Computed properties of Zr10Ga3Bi3 (P-62m)

The starting structure is a calculated one, made by putting other elements into a structure from the Materials Project or the Crystallography Open Database and relaxing it with the learned potential PET-OMat.

The geometry is from r2SCAN (our DFT code, 500 eV cutoff) under symmetry constraints. Single-point runs followed with TM (VASP). Values from PBEsol (our DFT code) and the machine-learned potential PET-OMat-S follow a separate relaxation.

Computing times, on virtual CPUs of a shared AMD EPYC server
Method | k-points | One run
r2SCAN (our DFT code) | 4×4×6 | 1.9 min on 1 CPU
r2SCAN (VASP) | 4×4×6 | not given
PBEsol (our DFT code) | 4×4×6 | 67 s on 1 CPU
LAK (VASP) | 4×4×6 | not given
TM (VASP) | 4×4×6 | not given
HSE06 (our DFT code) | 4×4×6 | 3.4 min on 8 CPUs
PET-OMat-S | n/a | under 1 s on 1 CPU
One run is the wall time to compute the 16-atom cell from scratch, at fixed geometry with those k-points, plus any analysis of its bands, orbitals and charges, which differs between methods.

TM is Tao and Mo's meta-GGA, which comes from an expansion of the density matrix. The density of states is a broadened average over interpolated bands, and can be 20% or more from the value at the Fermi level itself. The k-mesh alone can make changes of about 3% in the density of states, so its trend here is hardly resolved.

Property | r2SCAN | PBEsol | PET-OMat-S | TM
Formation energy (eV/atom) | −0.535 | −0.511 | −0.431 | n/a
Bulk modulus (GPa) | n/a | 114 | 102 | n/a
Density of states within 0.4 eV of E_F (states/eV per atom) | 0.59 | 0.65 | n/a | 0.65
Shear modulus (GPa) | n/a | 54 | 40 | n/a

At 0 K, PBEsol finds no imaginary vibration at the zone centre.

data_Zr10Ga3Bi3
_symmetry_space_group_name_H-M 'P-62m'
_symmetry_Int_Tables_number 189
_cell_length_a 8.402
_cell_length_b 8.402
_cell_length_c 5.765
_cell_angle_alpha 90
_cell_angle_beta 90
_cell_angle_gamma 120
loop_
_atom_site_label
_atom_site_fract_x
_atom_site_fract_y
_atom_site_fract_z
Ga1 0 0.6154 0
Zr1 0 0.2525 0
Zr2 0 0.7578 0.5
Zr3 0.3333 0.6667 0.2385
Bi1 0 0.3979 0.5